Relaxed structures: ScInMnSe3

Films of ScInMnSe3 with (110) faces were cut to different thicknesses. Each has the bulk's composition, and bare surfaces. Indices refer to the conventional cell of the ordered crystal (Cmcm). The in-plane lattice was held at the bulk's, and all atoms relaxed.

The (110) surface of ScInMnSe3 (Cmcm), 3.7 Å film, spin-polarized, not the ground state, relaxed in PBEsol:
12
Lattice="10.4064 0 0 0 6.9813 0 0 0 16.1969" pbc="T T F"
Se 0.324 1.086 6.731
Se 4.879 1.086 6.731
Mn 2.602 0.632 7.176
In 7.805 2.04 7.234
Se 7.805 6.259 7.683
Sc 0 5.915 8.098
Sc 5.203 5.915 8.098
Se 2.602 5.57 8.514
In 2.602 2.809 8.963
Mn 7.805 4.217 9.021
Se 5.527 3.762 9.466
Se 10.083 3.762 9.466

The (110) surface of ScInMnSe3 (Cmcm), 7.4 Å film, spin-polarized, not the ground state, relaxed in PBEsol:
24
Lattice="10.4064 0 0 0 6.9813 0 0 0 19.9029" pbc="T T F"
Se 0.29 1.01 6.557
Se 4.914 1.01 6.557
Mn 2.602 0.646 6.91
In 7.805 2.213 6.919
Se 2.602 5.311 7.92
Sc 0.044 6.156 8.314
Sc 5.16 6.156 8.314
Se 7.805 6.619 8.29
In 2.602 2.564 9.089
Se 5.599 3.608 9.187
Se 10.011 3.608 9.187
Mn 7.805 4.517 9.642
Mn 2.602 6.247 10.261
Se 0.396 0.174 10.716
Se 4.807 0.174 10.716
In 7.805 1.218 10.814
Se 2.602 4.144 11.613
Sc 5.247 4.607 11.589
Sc 10.363 4.607 11.589
Se 7.805 5.452 11.983
In 2.602 1.569 12.984
Mn 7.805 3.136 12.993
Se 5.493 2.771 13.345
Se 10.117 2.771 13.345

The (110) surface of ScInMnSe3 (Cmcm), 11.1 Å film, spin-polarized, not the ground state, relaxed in PBEsol:
36
Lattice="10.4064 0 0 0 6.9813 0 0 0 23.6088" pbc="T T F"
Se 0.315 1.054 6.622
Se 4.888 1.054 6.622
Mn 2.602 0.511 6.81
In 7.805 2.211 7.117
Se 2.602 5.233 7.899
Se 7.805 6.454 8.162
Sc 0.028 6.08 8.281
Sc 5.175 6.08 8.281
In 2.602 2.431 8.97
Se 5.535 3.649 9.376
Se 10.074 3.649 9.376
Mn 7.805 4.454 9.66
Mn 2.602 6.245 10.222
Se 0.406 0.244 10.565
Se 4.797 0.244 10.565
In 7.805 1.407 10.694
Se 2.602 4.16 11.632
Sc 0 4.848 11.804
Sc 5.203 4.848 11.804
Se 7.805 5.536 11.977
In 2.602 1.308 12.915
Se 5.609 2.472 13.044
Se 10 2.472 13.044
Mn 7.805 3.451 13.387
Mn 2.602 5.243 13.949
Se 0.332 6.048 14.233
Se 4.871 6.048 14.233
In 7.805 0.284 14.638
Sc 5.232 3.616 15.328
Sc 10.378 3.616 15.328
Se 2.602 3.243 15.447
Se 7.805 4.463 15.71
In 2.602 0.505 16.492
Mn 7.805 2.205 16.798
Se 5.518 1.661 16.987
Se 10.091 1.661 16.987
